Tetragonal ScTi2InN from first principles

ScTi2InN was modelled from Sc3InN (Pm-3m) by replacing 66.7% of the Sc by Y in an ordered pattern, then replacing Y by Ti.

Method
The geometry is from r2SCAN (VASP, 520 eV cutoff) under symmetry constraints. Values from PBEsol (VASP), the machine-learned potential PET-OMat-S and BEEF-vdW (VASP) follow a separate relaxation.

Computing times, on virtual CPUs of a shared Intel Xeon server
Method | k-points | One run
r2SCAN (VASP) | 7×7×8 | not given
PBEsol (VASP) | 7×7×8 | not given
BEEF-vdW (VASP) | 7×7×8 | not given
PET-OMat-S | n/a | under 1 s on 1 CPU
PBEsol+DMFT (w2dynamics) | 12×12×12 | 5.1 min on 8 CPUs
One run is the wall time to compute the 5-atom cell from scratch, at fixed geometry with those k-points, plus any analysis of its bands, orbitals and charges, which differs between methods. DMFT's k-points and times are for primitive cells, which can have fewer atoms, and one run covers its bands and all the iterations of its loop.

BEEF-vdW is a GGA with nonlocal correlation for dispersion forces, fitted with surface chemistry in mind. The density of states is a broadened average over interpolated bands, and can be 20% or more from the value at the Fermi level itself.

Structure
The crystal is tetragonal (P4/mmm). Its primitive cell in fractional coordinates:
a, b, c = 4.196, 4.196, 4.447 Å; α, β, γ = 90°, 90°, 90°
N 0.5 0.5 0.5
Ti 0 0.5 0.5
Ti 0.5 0 0.5
Sc 0.5 0.5 0
In 0 0 0

Properties
Property | Method and value
Formation energy (eV/atom) | r2SCAN gives −1.057, PBEsol gives −1.053, PET-OMat-S gives −0.957, BEEF-vdW gives −0.873
Volume per atom (Å³) | r2SCAN gives 15.66, PBEsol gives 15.22, PET-OMat-S gives 15.81, BEEF-vdW gives 15.85
Bulk modulus (GPa) | r2SCAN gives 143, PBEsol gives 147, PET-OMat-S gives 129, BEEF-vdW gives 133
Density of states at E_F (states/eV per atom) | r2SCAN gives 0.88, PBEsol gives 0.87, BEEF-vdW gives 0.94
Shear modulus (GPa) | r2SCAN gives 61, PBEsol gives 75, PET-OMat-S gives 65, BEEF-vdW gives 63
Debye temperature from elasticity (K) | r2SCAN gives 434, PBEsol gives 478, PET-OMat-S gives 449, BEEF-vdW gives 443

It has no band gap in r2SCAN, and the states at the Fermi level are mainly Ti d. Dynamical mean-field theory (PBEsol+DMFT in w2dynamics; U = 4.6 eV and J = 0.57 eV on Ti d; a static U of 6 eV on N p) describes the paramagnet at 600 K. Such results depend on U and J, and some true Mott insulators stay metals. The paramagnet is a Fermi liquid. It has a mass enhancement of 1.4 and no large unscreened d moment.

Stability
At 0 K, PBEsol finds no imaginary vibration at the zone centre, though PET-OMat-S finds it unstable, with imaginary vibration in a supercell of 40 atoms (down to 76i cm⁻¹).